Relaxed structures: Fe2Ni

In strained Fe2Ni, one Fe atom in 18 was replaced by Cr, Mo or Pt. All runs used one cell of 27 atoms, in which the atoms and the lattice normal to the strained plane relaxed.

Fe2Ni (I4/mmm), under -2% of biaxial strain in the (001) plane, spin-polarized, relaxed in PBE:
{"group": "I4/mmm", "cell": {"a": 2.439, "c": 11.297}, "sites": [["Fe", "4e", 0, 0, 0.337], ["Ni", "2a", 0, 0, 0]]}

Cr substituting for Fe in Fe2Ni (I4/mmm), under -2% of biaxial strain in the (001) plane, 1 in 18, spin-polarized, relaxed in PBE (doubtful):
{"group": "I4mm", "cell": {"a": 7.317, "c": 11.284}, "sites": [["Cr", "2a", 0, 0, 0.3355], ["Fe", "2a", 0, 0, 0.6638], ["Fe", "8c", 0.1662, 0.1662, 0.8372], ["Fe", "8c", 0.1673, 0.1673, 0.1628], ["Fe", "8d", 0, 0.3316, 0.3371], ["Fe", "8d", 0, 0.3332, 0.6635], ["Ni", "2a", 0, 0, 0.0016], ["Ni", "8c", 0.1661, 0.1661, 0.4992], ["Ni", "8d", 0, 0.3336, 0.9999]]}

Mo substituting for Fe in Fe2Ni (I4/mmm), under -2% of biaxial strain in the (001) plane, 1 in 18, spin-polarized, relaxed in PBE (doubtful):
{"group": "I4mm", "cell": {"a": 7.317, "c": 11.368}, "sites": [["Fe", "2a", 0, 0, 0.6638], ["Fe", "8c", 0.1671, 0.1671, 0.8369], ["Fe", "8c", 0.1677, 0.1677, 0.1617], ["Fe", "8d", 0, 0.3334, 0.6632], ["Fe", "8d", 0, 0.3368, 0.3367], ["Mo", "2a", 0, 0, 0.3366], ["Ni", "2a", 0, 0, 0.0001], ["Ni", "8c", 0.1676, 0.1676, 0.501], ["Ni", "8d", 0, 0.3334, 0.0003]]}

Pt substituting for Fe in Fe2Ni (I4/mmm), under -2% of biaxial strain in the (001) plane, 1 in 18, spin-polarized, relaxed in PBE:
{"group": "I4mm", "cell": {"a": 7.317, "c": 11.406}, "sites": [["Fe", "2a", 0, 0, 0.6647], ["Fe", "8c", 0.1653, 0.1653, 0.8377], ["Fe", "8c", 0.1694, 0.1694, 0.1603], ["Fe", "8d", 0, 0.333, 0.6635], ["Fe", "8d", 0, 0.3391, 0.3377], ["Ni", "2a", 0, 0, 0.0015], ["Ni", "8c", 0.1672, 0.1672, 0.5009], ["Ni", "8d", 0, 0.3334, 0.0003], ["Pt", "2a", 0, 0, 0.3323]]}
